Computed properties of La2ZrTiGe2 (P-4m2)

This crystal was built from LaZrSi (P4/nmm) by replacing 50% of the Zr by Ti in an ordered pattern, then replacing Si by Ge.

How was it computed?
VASP relaxed the cell in r2SCAN, with PBE PAW potentials (Ti_sv, Ge_d, Zr_sv, La), a 500 eV cutoff, Gaussian smearing of 0.1 eV. A copy was also relaxed with PBEsol (VASP) and the machine-learned potential MACE-MPA-0.

Computing times, on virtual CPUs of a shared Intel Xeon server
Method | k-points | One run
r2SCAN (VASP) | 9×9×5 | not given
PBEsol (VASP) | 9×9×5 | not given
rSCAN (VASP) | 9×9×5 | not given
MACE-MPA-0 | n/a | under 1 s on 1 CPU
PBEsol+DMFT (w2dynamics) | 8×8×4 | 6.5 min on 8 CPUs
One run is the wall time to compute the 6-atom cell from scratch, at fixed geometry with those k-points, plus any analysis of its bands, orbitals and charges, which differs between methods. DMFT's k-points and times are for primitive cells, which can have fewer atoms, and one run covers its bands and all the iterations of its loop.

The density of states is a broadened average over interpolated bands, and can be 20% or more from the value at the Fermi level itself. The k-mesh alone can make changes of about 3% in the density of states, so its trend here is hardly resolved.

What does the calculation predict?
Property | r2SCAN | PBEsol | MACE-MPA-0
Formation energy (eV/atom) | −0.710 | −0.660 | −0.651
Volume per atom (Å³) | 24.51 | 23.40 | 24.27
Bulk modulus (GPa) | n/a | n/a | 56
Density of states within 0.4 eV of E_F (states/eV per atom) | 1.16 | 1.24 | n/a

It has no band gap in r2SCAN, and the states at the Fermi level are mainly Ti d, La d and Zr d. r2SCAN in the program GPAW has no result, as it didn't converge within the allowed steps. PBEsol in the program GPAW has no result, as it didn't converge within the allowed steps. Dynamical mean-field theory (PBEsol+DMFT in w2dynamics; U = 3.7 eV and J = 0.57 eV on Ti d; no 4f states) describes the paramagnet at 600 K. Such results depend on U and J. The paramagnet is a Fermi liquid. It has a mass enhancement of 1.1 and no large unscreened d moment.

What is known of its stability?
At 0 K, MACE-MPA-0 finds no imaginary vibration in a supercell of 24 atoms.

Where are the atoms?
The crystal is tetragonal (P-4m2). Its primitive cell in JSON:
{"lattice_angstrom": [[0.0, -4.2388, 0.0], [4.2388, 0.0, 0.0], [0.0, 0.0, 8.1841]], "species": ["Ge", "Ge", "Ti", "Zr", "La", "La"], "fractional": [[0.0, 0.5, 0.7731], [0.5, 0.0, 0.2269], [0.0, 0.0, 0.0], [0.5, 0.5, 0.0], [0.0, 0.5, 0.3501], [0.5, 0.0, 0.6499]]}